Crystal record: AgFeTaO4 (P4322)

The starting structure is that of LiCoNbO4 (P4322), with Co replaced by Fe, Li replaced by Ag, and Nb replaced by Ta.

VASP relaxed the atoms and the lattice in PBE+U, with PBE PAW potentials (O, Fe_pv, Ag, Ta_pv), a 520 eV cutoff, Gaussian smearing of 0.05 eV, U = 5.3 eV on Fe d and 4×4×3 k-points along the computed cell's own vectors. r2SCAN was run once at that geometry, with no U, from the same starting spins. The spins are collinear and spin–orbit coupling is left out, so no moment has an orbital part. An atom's moment is the part within a sphere round it, so the atoms' moments needn't add up to the cell's. In a test, such moments on V to Ni lay typically 0.2 to 0.4 μB from measured ordered moments. In a test, a search of spin orders like the one below ended with antiparallel spins for three in four known antiferromagnets, and with parallel ones for seven in eight ferromagnets.

Computing times, on virtual CPUs of a shared Intel Xeon server
Method | k-points | Work | Runs | Total CPU time
PBE+U (VASP) | 4×4×3 | 1 cell of 28 atoms, relaxed | 5 | 6.2 h
r2SCAN (VASP) | 4×4×3 | 1 cell of 28 atoms, fixed geometry | 1 | 58 min
A total includes any relaxation, mostly from another method's geometry, and further runs for band edges, spin states, other properties or references, whose cells and meshes can differ.

The PBE+U formation energy is against the pure elements, each relaxed by the same method but with no U on Fe. It includes the fitted corrections of Wang et al. (2021) that the Materials Project uses: −0.687 eV for each O and −2.256 eV for each Fe. In a test on known compounds, such values lay typically 0.05 eV per atom from measured enthalpies, and over 0.18 in one case of ten. It doesn't show whether the crystal is stable against other compounds.

The crystal is tetragonal (P4322). Its 28-atom cell in fractional coordinates:
a, b, c = 6.584, 6.584, 8.499 Å; α, β, γ = 90°, 90°, 90°
O 0.3017 0.974 0.0512
O 0.6983 0.974 0.9488
O 0.026 0.6983 0.6988
O 0.974 0.6983 0.3012
O 0.026 0.3017 0.8012
O 0.974 0.3017 0.1988
O 0.3017 0.026 0.4488
O 0.6983 0.026 0.5512
O 0.471 0.7135 0.7656
O 0.529 0.7135 0.2344
O 0.2865 0.529 0.9844
O 0.7135 0.529 0.0156
O 0.2865 0.471 0.5156
O 0.7135 0.471 0.4844
O 0.529 0.2865 0.2656
O 0.471 0.2865 0.7344
Fe 0.2684 0.2684 0.125
Fe 0.7316 0.2684 0.875
Fe 0.2684 0.7316 0.375
Fe 0.7316 0.7316 0.625
Ag 0.1947 0 0.75
Ag 0.8053 0 0.25
Ag 0 0.8053 0
Ag 0 0.1947 0.5
Ta 0.5 0.7723 0
Ta 0.2277 0.5 0.75
Ta 0.7723 0.5 0.25
Ta 0.5 0.2277 0.5

Spin moments in μB, in the same order of atoms:
PBE+U: 0.01 −0.01 0.01 −0.01 −0.01 0.01 −0.01 0.01 0.01 −0.01 0.01 −0.01 −0.01 0.01 0.01 −0.01 3.74 −3.74 −3.74 3.74 0.00 0.00 0.00 0.00 0.00 0.00 0.00 0.00
r2SCAN: 0.04 −0.04 0.04 −0.04 −0.04 0.04 −0.04 0.04 0.04 −0.04 0.04 −0.04 −0.04 0.04 0.04 −0.04 3.62 −3.62 −3.62 3.62 0.00 0.00 0.00 0.00 0.00 0.00 0.00 0.00

Property | Method and value
Net spin moment of the 28-atom cell | PBE+U gives 0.00 μB, r2SCAN gives 0.00 μB
Formation energy | PBE+U gives −2.126 eV/atom
Volume | PBE+U gives 13.16 Å³ per atom

In PBE+U the state given has antiparallel spins that cancel, and a gap at the computed k-points. Its spins started with sizes of 5 μB on Fe. The crystal was first relaxed from a start with parallel spins, and two other patterns of signs were then tried at that geometry. The lower lay 3 meV per atom of Fe below the first state, so it was relaxed in its turn and is the one given. The first had parallel spins, with a net moment of 16.00 μB for this cell. So small a difference leaves the true order open. The relaxation kept the symmetry of the atoms and their starting spins. Any distortions of under 0.02 Å were then averaged out.